CdAl2GeO6 (R3)

This crystal was derived from CdTi2GeO6 (R3; itself made from CdTiO3 by substitution) by replacing Ti by Al.

Method
We optimised the atoms and lattice with plane-wave PBE in VASP, keeping the symmetry. For comparison we relaxed it with the machine-learned potential SevenNet-l3i5.

Computing times, on virtual CPUs of a shared server
Method | k-points | One run
PBE (VASP) | 8×8×8 | 1.9 min on 6 CPUs
SevenNet-l3i5 | n/a | 1.3 s on 1 CPU
One run is the wall time to compute the 10-atom cell from scratch, at fixed geometry with those k-points, plus any analysis of its bands, orbitals and charges, which differs between methods.

In PBE, the valence edge lies off the points of symmetry and was only roughly located, which at times puts the hole mass 10% or more off.

Structure
data_CdAl2GeO6
_symmetry_space_group_name_H-M 'R3'
_symmetry_Int_Tables_number 146
_cell_length_a 5.083
_cell_length_b 5.083
_cell_length_c 13.446
_cell_angle_alpha 90
_cell_angle_beta 90
_cell_angle_gamma 120
loop_
_atom_site_label
_atom_site_fract_x
_atom_site_fract_y
_atom_site_fract_z
O1 0.3095 0.2423 0.2494
O2 0.0003 0.3501 0.0925
Al1 0 0 0.1516
Al2 0 0 0.8478
Ge1 0 0 0.3559
Cd1 0 0 0.6189

Al has 6 O at 1.87 to 2.04 Å; Cd has 6 O at 2.16 to 2.51 Å; Ge has 6 O at 1.90 to 2.03 Å.

Stability
At 0 K, SevenNet-l3i5 finds no imaginary vibration in a supercell of 80 atoms.

Properties
Property | Method and value
Band gap (eV) | PBE gives 2.51
Formation energy (eV/atom) | PBE gives −2.124
Volume per atom (Å³) | PBE gives 10.03, SevenNet-l3i5 gives 10.02
Bulk modulus (GPa) | SevenNet-l3i5 gives 188
Harmonic-mean electron mass (m_e) | PBE gives 0.283
Harmonic-mean hole mass (m_e) | PBE gives 1.98

In PBE the gap is indirect; the valence edge is mainly O p; the conduction edge is mainly O s and Ge s.